Relaxed structures: YbCo2

In YbCo2, a fraction x of the Yb atoms was replaced by Lu. Every composition used one cell of 12 atoms with 4 of these sites, and the atoms and the lattice relaxed.

YbCo2 (I41/amd), spin-polarized, relaxed in PBEsol (doubtful):
{"group": "I4_1/amd", "origin": 2, "cell": {"a": 4.952, "c": 7.011}, "sites": [["Co", "8c", 0, 0, 0], ["Yb", "4b", 0, 0.25, 0.375]]}

YbCo2 (I41/amd), spin-polarized, relaxed in r2SCAN:
{"group": "I4_1/amd", "origin": 2, "cell": {"a": 5.023, "c": 7.113}, "sites": [["Co", "8c", 0, 0, 0], ["Yb", "4b", 0, 0.25, 0.375]]}

YbLuCo4 (I-4m2), spin-polarized, relaxed in PBEsol (doubtful):
{"group": "I-4m2", "cell": {"a": 4.937, "c": 6.975}, "sites": [["Co", "8i", 0, 0.2498, 0.8751], ["Lu", "2c", 0, 0.5, 0.25], ["Yb", "2b", 0, 0, 0.5]]}

LuCo2 (I41/amd), spin-polarized, relaxed in PBEsol (doubtful):
{"group": "I4_1/amd", "origin": 2, "cell": {"a": 4.916, "c": 6.942}, "sites": [["Co", "8c", 0, 0, 0], ["Lu", "4b", 0, 0.25, 0.375]]}
